Tetragonal Sn3PdNi12 from first principles

Sn3PdNi12 was derived from Mn3CoNi12 (P4/mmm) by replacing Mn by Sn, then replacing Co by Pd.

Method
VASP relaxed the cell in PBEsol, with PBE PAW potentials (Ni, Pd, Sn_d), a 450 eV cutoff, Gaussian smearing of 0.1 eV. A copy was also relaxed with the machine-learned potential MACE-MPA-0.

Computing times, on virtual CPUs of a shared AMD EPYC server
Method | k-points | One run
PBEsol (VASP) | 9×9×2 | not given
MACE-MPA-0 | n/a | under 1 s on 1 CPU
PBEsol+DMFT (w2dynamics) | 10×10×2 | 25 min on 16 CPUs
One run is the wall time to compute the 16-atom cell from scratch, at fixed geometry with those k-points, plus any analysis of its bands, orbitals and charges, which differs between methods. DMFT's k-points and times are for primitive cells, which can have fewer atoms, and one run covers its bands and all the iterations of its loop.

The density of states is a broadened average over interpolated bands, and can be 20% or more from the value at the Fermi level itself. The spins were started parallel, and another order may lie lower.

Structure
Tetragonal, P4/mmm (No. 123), with a = 3.666 Å, c = 14.520 Å
Sn 1a (0, 0, 0), 2g (0, 0, 0.2544)
Pd 1b (0, 0, 1/2)
Ni 1c (1/2, 1/2, 0), 1d (1/2, 1/2, 1/2), 2h (1/2, 1/2, 0.2537), 4i (0, 1/2, 0.1273), 4i (0, 1/2, 0.3800)

Properties
Property | PBEsol | MACE-MPA-0
Formation energy (eV/atom) | −0.146 | −0.118
Spin moment per atom (μB) | 0.10 | n/a
Volume per atom (Å³) | 12.20 | 12.71
Bulk modulus (GPa) | n/a | 172
Density of states within 0.4 eV of E_F (states/eV per atom) | 1.14 | n/a

It has no band gap in PBEsol, and the states at the Fermi level are mainly Ni d. Dynamical mean-field theory (PBEsol+DMFT in w2dynamics; U = 8.5 eV and J = 0.93 eV on Ni d; U = 5.1 eV and J = 0.7 eV on Pd d) describes the paramagnet at 600 K. Such results depend on U and J. The paramagnet is a Fermi liquid. It has a mass enhancement of 1.9 and no large unscreened d moment.

Stability
At 0 K, MACE-MPA-0 finds no imaginary vibration in a supercell of 64 atoms.